Relaxed structures: Al2TaNbO8

In Al2TaNbO8, one Al atom in 8 (site 1 of 2) was replaced by Si, Zn or Sn. All runs used one cell of 48 atoms, in which the atoms and the lattice relaxed.

Al2TaNbO8 (Cm), relaxed in r2SCAN:
{"group": "Cm", "cell": {"a": 12.132, "b": 3.772, "c": 6.468, "beta": 107.72}, "sites": [["Al", "2a", 0.2015, 0, 0.8207], ["Al", "2a", 0.2986, 0.5, 0.1765], ["Nb", "2a", 0.3949, 0.5, 0.764], ["O", "2a", 0.0575, 0, 0.8651], ["O", "2a", 0.1412, 0, 0.5264], ["O", "2a", 0.1418, 0.5, 0.2031], ["O", "2a", 0.2371, 0.5, 0.8587], ["O", "2a", 0.2625, 0, 0.1426], ["O", "2a", 0.3578, 0, 0.7969], ["O", "2a", 0.359, 0.5, 0.474], ["O", "2a", 0.4427, 0.5, 0.1379], ["Ta", "2a", 0.1053, 0, 0.2342]]}

Si substituting for Al (site 1 of 2) in Al2TaNbO8 (Cm), 1 in 8, spin-polarized, relaxed in r2SCAN:
48
Lattice="1.9756 3.7641 -6.155 1.9756 -3.7641 -6.155 -12.0961 0 0.0316" pbc="T T T"
O -5.208 0 -11.513
O 3.011 0 -11.518
Al 1.184 0 -11.207
O -0.775 0 -11.084
Nb -7.311 0 -10.804
O 1.327 0 -9.393
O -1.44 -1.874 -9.053
O -1.44 1.874 -9.053
O -7.565 0 -9.019
Ta -4.893 -1.871 -7.565
Ta 1.151 0 -7.594
Ta -4.893 1.871 -7.565
O 0.678 -1.888 -7.394
O -5.466 0 -7.397
O 0.678 1.888 -7.394
Al -1.282 -1.889 -7.24
Al -7.397 0 -7.228
Al -1.282 1.889 -7.24
O -7.02 -1.958 -7.028
O -3.114 -1.888 -7.012
O -0.909 0 -7.024
O -3.114 1.888 -7.012
O -7.02 1.958 -7.028
O -9.181 0 -6.918
O -5.044 -1.869 -5.342
O -1.162 -1.884 -5.282
O -7.203 0 -5.297
O 1.014 0 -5.277
O -5.044 1.869 -5.342
O -1.162 1.884 -5.282
Al -6.853 -1.864 -5.025
Al -0.813 0 -5.039
Al -6.853 1.864 -5.025
O -8.774 -1.878 -4.857
O -2.752 0 -4.924
O -8.774 1.878 -4.857
Nb -3.246 -1.884 -4.687
Nb -3.246 1.884 -4.687
Nb -9.309 0 -4.638
O -6.711 -1.897 -3.216
O -0.677 0 -3.221
O -6.711 1.897 -3.216
O -9.431 0 -2.762
Ta -0.783 0 -1.418
O -7.446 0 -1.221
Si -9.303 0 -1.063
O -2.88 0 -0.883
O -11.033 0 -0.838

Si substituting for Al (site 1 of 2) in Al2TaNbO8 (Cm), 1 in 8, spin-polarized, relaxed in PBEsol:
48
Lattice="1.9777 3.7678 -6.1486 1.9777 -3.7678 -6.1486 -12.1062 0 0.0323" pbc="T T T"
O -5.214 0 -11.496
O 3.023 0 -11.503
Al 1.185 0 -11.193
O -0.777 0 -11.079
Nb -7.309 0 -10.803
O 1.332 0 -9.377
O -1.438 -1.876 -9.051
O -1.438 1.876 -9.051
O -7.564 0 -9.018
Ta 1.147 0 -7.576
Ta -4.903 -1.872 -7.546
Ta -4.903 1.872 -7.546
O 0.679 -1.89 -7.381
O -5.471 0 -7.382
O 0.679 1.89 -7.381
Al -1.284 -1.891 -7.235
Al -7.404 0 -7.223
Al -1.284 1.891 -7.235
O -7.027 -1.956 -7.021
O -3.118 -1.892 -7
O -0.911 0 -7.018
O -3.118 1.892 -7
O -7.027 1.956 -7.021
O -9.19 0 -6.901
O -5.042 -1.873 -5.337
O -1.162 -1.886 -5.274
O -7.211 0 -5.285
O 1.022 0 -5.276
O -5.042 1.873 -5.337
O -1.162 1.886 -5.274
Al -6.857 -1.866 -5.016
Al -0.813 0 -5.034
Al -6.857 1.866 -5.016
O -8.787 -1.88 -4.855
O -2.758 0 -4.927
O -8.787 1.88 -4.855
Nb -3.24 -1.886 -4.692
Nb -3.24 1.886 -4.692
Nb -9.309 0 -4.641
O -6.719 -1.899 -3.207
O -0.676 0 -3.216
O -6.719 1.899 -3.207
O -9.443 0 -2.771
Ta -0.789 0 -1.41
O -7.46 0 -1.219
Si -9.311 0 -1.063
O -2.88 0 -0.883
O -11.046 0 -0.834

Zn substituting for Al (site 1 of 2) in Al2TaNbO8 (Cm), 1 in 8, spin-polarized, relaxed in r2SCAN:
48
Lattice="1.9883 3.7771 -6.1733 1.9883 -3.7771 -6.1733 -12.2415 0 0.0101" pbc="T T T"
O 2.949 0 -11.453
O -5.281 0 -11.404
Al 1.119 0 -11.227
O -0.822 0 -11.1
Nb -7.502 0 -10.905
O 1.253 0 -9.41
O -1.466 -1.886 -9.091
O -7.581 0 -9.104
O -1.466 1.886 -9.091
Ta -4.92 -1.889 -7.612
Ta 1.148 0 -7.609
Ta -4.92 1.889 -7.612
O 0.625 -1.881 -7.419
O -5.46 0 -7.439
O 0.625 1.881 -7.419
Al -1.323 -1.874 -7.251
Al -7.433 0 -7.281
Al -1.323 1.874 -7.251
O -7 -1.85 -7.014
O -3.142 -1.832 -7.016
O -9.277 0 -7.043
O -0.942 0 -7.039
O -7 1.85 -7.014
O -3.142 1.832 -7.016
O 1.013 0 -5.359
O -5.087 -1.869 -5.33
O -1.208 -1.889 -5.291
O -7.315 0 -5.291
O -5.087 1.869 -5.33
O -1.208 1.889 -5.291
Al -6.937 -1.868 -5.063
Al -0.833 0 -5.056
Al -6.937 1.868 -5.063
O -8.905 -1.905 -4.94
O -2.784 0 -4.889
O -8.905 1.905 -4.94
Nb -9.433 0 -4.767
Nb -3.312 -1.883 -4.705
Nb -3.312 1.883 -4.705
O -6.799 -1.919 -3.255
O -6.799 1.919 -3.255
O -0.677 0 -3.246
O -9.588 0 -3.003
Ta -0.887 0 -1.449
O -7.246 0 -1.27
Zn -9.476 0 -1.115
O -2.953 0 -0.868
O -11.4 0 -0.774

Zn substituting for Al (site 1 of 2) in Al2TaNbO8 (Cm), 1 in 8, spin-polarized, relaxed in PBEsol:
48
Lattice="1.9886 3.7808 -6.1645 1.9886 -3.7808 -6.1645 -12.2573 0 0.0057" pbc="T T T"
O -5.309 0 -11.385
O 2.957 0 -11.444
Al 1.12 0 -11.21
O -0.827 0 -11.085
Nb -7.502 0 -10.906
O 1.256 0 -9.392
O -1.471 -1.888 -9.087
O -7.59 0 -9.103
O -1.471 1.888 -9.087
Ta -4.935 -1.892 -7.59
Ta 1.143 0 -7.587
Ta -4.935 1.892 -7.59
O 0.622 -1.882 -7.406
O -5.465 0 -7.435
O 0.622 1.882 -7.406
Al -7.443 0 -7.277
Al -1.327 -1.876 -7.245
Al -1.327 1.876 -7.245
O -7.008 -1.848 -7.011
O -3.151 -1.835 -7
O -9.293 0 -7.034
O -0.946 0 -7.032
O -7.008 1.848 -7.011
O -3.151 1.835 -7
O 1.016 0 -5.352
O -5.093 -1.876 -5.326
O -1.213 -1.89 -5.28
O -7.326 0 -5.283
O -5.093 1.876 -5.326
O -1.213 1.89 -5.28
Al -6.953 -1.88 -5.059
Al -6.953 1.88 -5.059
Al -0.837 0 -5.047
O -8.922 -1.904 -4.941
O -2.793 0 -4.886
O -8.922 1.904 -4.941
Nb -9.44 0 -4.776
Nb -3.313 -1.885 -4.711
Nb -3.313 1.885 -4.711
O -6.811 -1.916 -3.246
O -0.682 0 -3.235
O -6.811 1.916 -3.246
O -9.595 0 -3.01
Ta -0.893 0 -1.435
O -7.26 0 -1.269
Zn -9.495 0 -1.123
O -2.958 0 -0.869
O -11.413 0 -0.778

Sn substituting for Al (site 1 of 2) in Al2TaNbO8 (Cm), 1 in 8, spin-polarized, relaxed in r2SCAN:
48
Lattice="1.9979 3.7895 -6.2228 1.9979 -3.7895 -6.2228 -12.2388 0 0.0299" pbc="T T T"
O 2.987 0 -11.566
O -5.279 0 -11.491
Al 1.162 0 -11.306
O -0.79 0 -11.188
Nb -7.459 0 -10.93
O 1.276 0 -9.484
O -1.454 -1.901 -9.144
O -7.573 0 -9.117
O -1.454 1.901 -9.144
Ta 1.142 0 -7.679
Ta -4.878 -1.868 -7.631
Ta -4.878 1.868 -7.631
O 0.639 -1.888 -7.482
O -5.407 0 -7.473
O 0.639 1.888 -7.482
Al -1.304 -1.875 -7.309
Al -7.426 0 -7.32
Al -1.304 1.875 -7.309
O -3.116 -1.878 -7.064
O -7.007 -1.83 -7.075
O -9.274 0 -7.077
O -0.941 0 -7.104
O -7.007 1.83 -7.075
O -3.116 1.878 -7.064
O -5.078 -1.893 -5.377
O 1.012 0 -5.444
O -5.078 1.893 -5.377
O -1.188 -1.893 -5.338
O -7.285 0 -5.334
O -1.188 1.893 -5.338
Al -0.82 0 -5.104
O -8.869 -1.91 -4.957
Al -6.906 -1.866 -5.023
O -2.783 0 -4.962
O -8.869 1.91 -4.957
Al -6.906 1.866 -5.023
Nb -9.404 0 -4.865
Nb -3.274 -1.893 -4.716
Nb -3.274 1.893 -4.716
O -0.705 0 -3.273
O -6.764 -1.887 -3.221
O -6.764 1.887 -3.221
O -9.714 0 -3.058
Ta -0.943 0 -1.478
O -7.37 0 -1.268
Sn -9.475 0 -1.132
O -2.946 0 -0.875
O -11.415 0 -0.775

Sn substituting for Al (site 1 of 2) in Al2TaNbO8 (Cm), 1 in 8, spin-polarized, relaxed in PBEsol:
48
Lattice="1.9996 3.7929 -6.2159 1.9996 -3.7929 -6.2159 -12.2499 0 0.0296" pbc="T T T"
O 2.996 0 -11.559
O -5.292 0 -11.47
Al 1.161 0 -11.296
O -0.794 0 -11.186
Nb -7.462 0 -10.929
O 1.279 0 -9.474
O -1.451 -1.898 -9.14
O -7.583 0 -9.118
O -1.451 1.898 -9.14
Ta 1.137 0 -7.666
Ta -4.888 -1.87 -7.61
Ta -4.888 1.87 -7.61
O 0.642 -1.889 -7.469
O -5.422 0 -7.462
O 0.642 1.889 -7.469
Al -1.306 -1.876 -7.306
Al -7.433 0 -7.315
Al -1.306 1.876 -7.306
O -3.12 -1.877 -7.05
O -7.013 -1.832 -7.063
O -9.286 0 -7.066
O -0.939 0 -7.097
O -7.013 1.832 -7.063
O -3.12 1.877 -7.05
O -5.076 -1.895 -5.373
O 1.021 0 -5.437
O -5.076 1.895 -5.373
O -1.188 -1.895 -5.33
O -7.296 0 -5.326
O -1.188 1.895 -5.33
Al -0.822 0 -5.097
O -8.883 -1.911 -4.954
Al -6.911 -1.868 -5.014
O -2.787 0 -4.96
O -8.883 1.911 -4.954
Al -6.911 1.868 -5.014
Nb -9.409 0 -4.872
Nb -3.268 -1.895 -4.721
Nb -3.268 1.895 -4.721
O -0.701 0 -3.265
O -6.773 -1.889 -3.211
O -6.773 1.889 -3.211
O -9.719 0 -3.067
Ta -0.95 0 -1.468
O -7.376 0 -1.26
Sn -9.487 0 -1.135
O -2.951 0 -0.877
O -11.428 0 -0.765
